Relaxed structures: In2Ga2S3Se

Sheets with different numbers of (100) layers were taken from layered In2Ga2S3Se, stacked as in the bulk. Indices refer to the conventional cell of the ordered crystal (Cm). Each sheet stands free in vacuum, and its atoms and in-plane lattice relaxed.

In2Ga2S3Se (Cm), relaxed in LDA (SIESTA):
{"group": "Cm", "cell": {"a": 15.908, "b": 3.741, "c": 6.49, "beta": 97.62}, "sites": [["Ga", "2a", 0.0876, 0.5, 0.5374], ["Ga", "2a", 0.4099, 0.5, 0.9662], ["In", "2a", 0.0741, 0, 0.0173], ["In", "2a", 0.4232, 0, 0.4783], ["S", "2a", 0.155, 0.5, 0.8754], ["S", "2a", 0.3428, 0.5, 0.6253], ["S", "2a", 0.3468, 0, 0.1074], ["Se", "2a", 0.1607, 0, 0.3928]]}

A sheet of In2Ga2S3Se (Cm), 1 layer, relaxed in r2SCAN+D3(BJ) (VASP):
8
Lattice="6.5181 0 0 0 3.7538 0 0 0 18.0585" pbc="T T F"
Se 4.298 0 6.523
S 1.147 1.877 6.646
Ga 3.216 1.877 7.663
In 0.034 0 7.901
In 3.238 1.877 10.286
Ga 0.024 0 10.518
S 2.105 0 11.543
S 5.492 1.877 11.485

A sheet of In2Ga2S3Se (Cm), 1 layer, relaxed in LDA (SIESTA):
8
Lattice="6.4666 0 0 0 3.7287 0 0 0 18.0585" pbc="T T F"
Se 4.262 0 6.526
S 1.133 1.864 6.626
Ga 3.178 1.864 7.692
In 0.041 0 7.904
In 3.21 1.864 10.283
Ga 0.031 0 10.489
S 5.45 1.864 11.485
S 2.094 0 11.559

A sheet of In2Ga2S3Se (Cm), 2 layers, relaxed in r2SCAN+D3(BJ) (VASP):
16
Lattice="6.5202 0 0 0 3.7541 0 0 0 26.1072" pbc="T T F"
Se 4.304 0 6.499
S 1.151 1.877 6.634
Ga 3.225 1.877 7.64
In 0.034 0 7.886
In 3.251 1.877 10.262
Ga 0.025 0 10.503
S 2.111 0 11.509
S 5.499 1.877 11.471
Se 3.233 1.877 14.603
S 0.078 0 14.709
Ga 2.145 0 15.731
In 5.491 1.877 15.969
In 2.162 0 18.354
Ga 5.476 1.877 18.586
S 4.42 0 19.547
S 1.034 1.877 19.615

A sheet of In2Ga2S3Se (Cm), 2 layers, relaxed in LDA (SIESTA):
16
Lattice="6.4776 0 0 0 3.7345 0 0 0 26.1072" pbc="T T F"
Se 4.267 0 6.604
S 1.131 1.867 6.719
Ga 3.185 1.867 7.769
In 0.032 0 7.99
In 3.222 1.867 10.36
Ga 0.021 0 10.578
S 2.095 0 11.627
S 5.456 1.867 11.579
Se 3.216 1.867 14.507
S 0.08 0 14.582
Ga 2.122 0 15.662
In 5.472 1.867 15.866
In 2.153 0 18.254
Ga 5.458 1.867 18.452
S 4.404 0 19.439
S 1.039 1.867 19.531
